MgTm2Fe2 (P4/mbm)

The starting structure is that of MgTm2Cu2 (P4/mbm), with Cu replaced by Fe.

Method
VASP relaxed the atoms and the lattice in PBE, with PBE PAW potentials (Mg, Fe_pv, Tm_3), a 520 eV cutoff, Gaussian smearing of 0.1 eV and 4×4×7 k-points along the computed cell's own vectors. The spins are collinear and spin–orbit coupling is left out, so no moment has an orbital part. An atom's moment is the part within a sphere round it, so the atoms' moments needn't add up to the cell's. In a test, such moments on V to Ni lay typically 0.2 to 0.4 μB from measured ordered moments. In a test, a search of spin orders like the one below ended with antiparallel spins for three in four known antiferromagnets, and with parallel ones for seven in eight ferromagnets.

Computing times, on virtual CPUs of a shared server
Method | k-points | Work | Runs | Total CPU time
PBE (VASP) | 4×4×7 | 1 cell of 10 atoms, relaxed | 7 | 6.6 h
A total includes any relaxation, mostly from another method's geometry, and further runs for band edges, spin states, other properties or references, whose cells and meshes can differ.

The 4f electrons of Tm are frozen in the core, as in Tm³⁺, so no computed moment includes theirs. By Hund's rules the free ion has 7 μB, from spin and orbit together, and a crystal's field can lower that. The PBE formation energy is against the pure elements, each relaxed by the same method, and has no fitted corrections. In a test on known compounds, such values lay typically 0.05 eV per atom from measured enthalpies, and over 0.18 in one case of ten. It doesn't show whether the crystal is stable against other compounds.

Structure
The crystal is tetragonal, P4/mbm (No. 127), with a = 7.153 Å, c = 3.961 Å. These and the sites are of the conventional cell, and the computed one has 10 atoms.

Element | Site | Position | Spin moment in PBE, without the 4f electrons of Tm (μB)
Mg | 2a | 0, 0, 0 | −0.02
Fe | 4g | 0.1105, 0.3895, 0 | 2.00
Tm | 4h | 0.3242, 0.1758, 1/2 | −0.30

Results
Property | Method and value
Net spin moment of the 10-atom cell, without the 4f electrons of Tm | PBE gives 6.59 μB
Formation energy | PBE gives −0.027 eV/atom
Volume | PBE gives 20.27 Å³ per atom

In PBE the state given has parallel spins, and no gap or one of under 0.1 eV. Its spins started with sizes of 3 μB on Fe. The crystal was first relaxed from a start with parallel spins, and two other patterns of signs were then tried at that geometry. The first state is the one given. The nearest other had antiparallel spins that cancel, and lay 55 meV per atom of Fe above it. An order that wasn't tried may lie lower. The relaxation kept the symmetry of the atoms and their starting spins. Any distortions of under 0.02 Å were then averaged out.